V5Cr (Cmmm)

The starting structure is a calculated one from the Alexandria database (agm001194127).

We optimised the atoms and lattice with plane-wave r2SCAN in VASP, keeping the symmetry. For comparison we relaxed it with PBEsol (Quantum ESPRESSO) and the machine-learned potential MACE-MPA-0.

Computing times, on virtual CPUs of a shared Intel Xeon server
Method | k-points | One run
r2SCAN (VASP) | 10×10×14 | not given
r2SCAN (GPAW) | 10×10×14 | 12 min on 8 CPUs
PBEsol (Quantum ESPRESSO) | 10×10×14 | not given
TPSS (VASP) | 10×10×14 | not given
MACE-MPA-0 | n/a | under 1 s on 1 CPU
One run is the wall time to compute the 6-atom cell from scratch, at fixed geometry with those k-points, plus any analysis of its bands, orbitals and charges, which differs between methods.

The properties listed below are for a state with no moment on Cr. The density of states is a broadened average over interpolated bands, and can be 20% or more from the value at the Fermi level itself.

Property | Method and value
Formation energy (eV/atom) | r2SCAN gives 0.020, PBEsol gives −0.027, MACE-MPA-0 gives −0.031
Volume per atom (Å³) | r2SCAN gives 12.92, PBEsol gives 12.59, MACE-MPA-0 gives 12.93
Bulk modulus (GPa) | MACE-MPA-0 gives 208
Density of states within 0.4 eV of E_F (states/eV per atom) | r2SCAN gives 1.32, PBEsol gives 1.41

It has no band gap in r2SCAN, and the states at the Fermi level are mainly V d.

At 0 K, MACE-MPA-0 finds no imaginary vibration in a supercell of 12 atoms.

{"space_group": "Cmmm (No. 65)", "abc_angstrom": [4.081, 12.823, 2.961], "angles": [90, 90, 90], "sites": [["V", "2a", 0, 0, 0], ["V", "4i", 0, 0.3405, 0], ["V", "4j", 0, 0.1697, 0.5], ["Cr", "2c", 0, 0.5, 0.5]]}